Monoclinic AgCuV2O4 from first principles

The starting structure is that of AgCoO2 (P63/mmc), with Co replaced by V, and the Ag on one of its sites replaced by Cu.

Method
VASP relaxed the atoms and the lattice in PBE+U, with PBE PAW potentials (O, V_pv, Cu, Ag), a 520 eV cutoff, Gaussian smearing of 0.05 eV, U = 3.25 eV on V d and 9×9×1 k-points along the computed cell's own vectors. r2SCAN was run once at that geometry, with no U, from the same starting spins. The spins are collinear and spin–orbit coupling is left out, so no moment has an orbital part. An atom's moment is the part within a sphere round it, so the atoms' moments needn't add up to the cell's. In a test, such moments on V to Ni lay typically 0.2 to 0.4 μB from measured ordered moments. In a test, a search of spin orders like the one below ended with antiparallel spins for three in four known antiferromagnets, and with parallel ones for seven in eight ferromagnets.

Computing times, on virtual CPUs of a shared Intel Xeon server
Method | k-points | Work | Runs | Total CPU time
PBE+U (VASP) | 9×9×1 | 1 cell of 16 atoms, relaxed | 36 | 16 h
r2SCAN (VASP) | 9×9×1 | 1 cell of 16 atoms, fixed geometry | 1 | 3.5 h
A total includes any relaxation, mostly from another method's geometry, and further runs for band edges, spin states, other properties or references, whose cells and meshes can differ.

The relaxed crystal lies within 0.1 Å of the higher symmetry Cmcm. In a test of crystals so near a higher symmetry, about one in twenty had stopped over 1 meV per atom short of its minimum. The PBE+U formation energy is against the pure elements, each relaxed by the same method but with no U on V. It includes the fitted corrections of Wang et al. (2021) that the Materials Project uses: −0.687 eV for each O and −1.700 eV for each V. In a test on known compounds, such values lay typically 0.05 eV per atom from measured enthalpies, and over 0.18 in one case of ten. It doesn't show whether the crystal is stable against other compounds.

Results
Property | Method and value
Net spin moment of the 16-atom cell | PBE+U gives 8.00 μB, r2SCAN gives 8.00 μB
Formation energy | PBE+U gives −1.807 eV/atom
Volume | PBE+U gives 12.54 Å³ per atom

In PBE+U the state given has parallel spins, and a gap at the computed k-points. Its spins started with sizes of 3 μB on V and 1 μB on Cu. The crystal was first relaxed from a start with parallel spins, and two other patterns of signs were then tried at that geometry. The first state was taken further. The nearest other had antiparallel spins that cancel, and lay 7 meV per atom of V above it. So small a difference leaves the true order open. While the symmetry was kept, the lowest of these states had partly filled d levels and no gap. So it was relaxed again with no symmetry, which lets the d orbitals fill otherwise. That lowered it by 129 meV per atom, and gave the structure and values here. The orders weren't compared again. Any distortions of under 0.02 Å were then averaged out. The crystal started in the space group P63/mmc and ended in Cm. That change may belong to this one state at 0 K, and need not be seen in a sample.

Structure
The crystal is monoclinic, Cm (No. 8), with a = 5.468 Å, b = 3.071 Å, c = 23.900 Å, β = 90.3°. These and the sites are of the conventional cell, and the computed one has 16 atoms.

Element | Site | Position | Spin moment in PBE+U (μB) | Spin moment in r2SCAN (μB)
O | 2a | 0.0150, 0, 0.4219 | −0.01 | −0.02
O | 2a | 0.9937, 0, 0.5768 | −0.01 | −0.02
O | 2a | 0.9918, 0, 0.9224 | −0.02 | −0.01
O | 2a | 0.0096, 0, 0.0775 | −0.01 | −0.02
O | 2a | 0.6847, 0, 0.3376 | −0.01 | −0.02
O | 2a | 0.3242, 0, 0.6611 | −0.01 | −0.02
O | 2a | 0.3214, 0, 0.8372 | −0.02 | −0.02
O | 2a | 0.6831, 0, 0.1618 | −0.01 | −0.02
V | 2a | 0.3498, 0, 0.3798 | 1.91 | 1.87
V | 2a | 0.6591, 0, 0.6189 | 1.91 | 1.87
V | 2a | 0.6565, 0, 0.8797 | 1.90 | 1.86
V | 2a | 0.3462, 0, 0.1197 | 1.91 | 1.87
Cu | 2a | 0.0044, 0, 0.4993 | 0.00 | 0.00
Cu | 2a | 0.9986, 0, 0.0000 | 0.01 | 0.01
Ag | 2a | 0.6913, 0, 0.2497 | 0.01 | 0.03
Ag | 2a | 0.3177, 0, 0.7490 | 0.02 | 0.03